Relaxed structures: WC

Films of WC with (11-20) faces were cut to different thicknesses. Each has the bulk's composition, and bare surfaces. The in-plane lattice was held at the bulk's, and all atoms relaxed.

The (11-20) surface of WC (P-6m2), 4.4 Å film, relaxed in PBE (GPAW):
6
Lattice="5.0582 0 0 0 2.8458 0 0 0 15.9245" pbc="T T F"
W 2.636 0 6.606
C 4.115 1.423 6.644
W 0.008 0 7.962
C 1.664 1.423 7.962
W 2.636 0 9.318
C 4.115 1.423 9.281
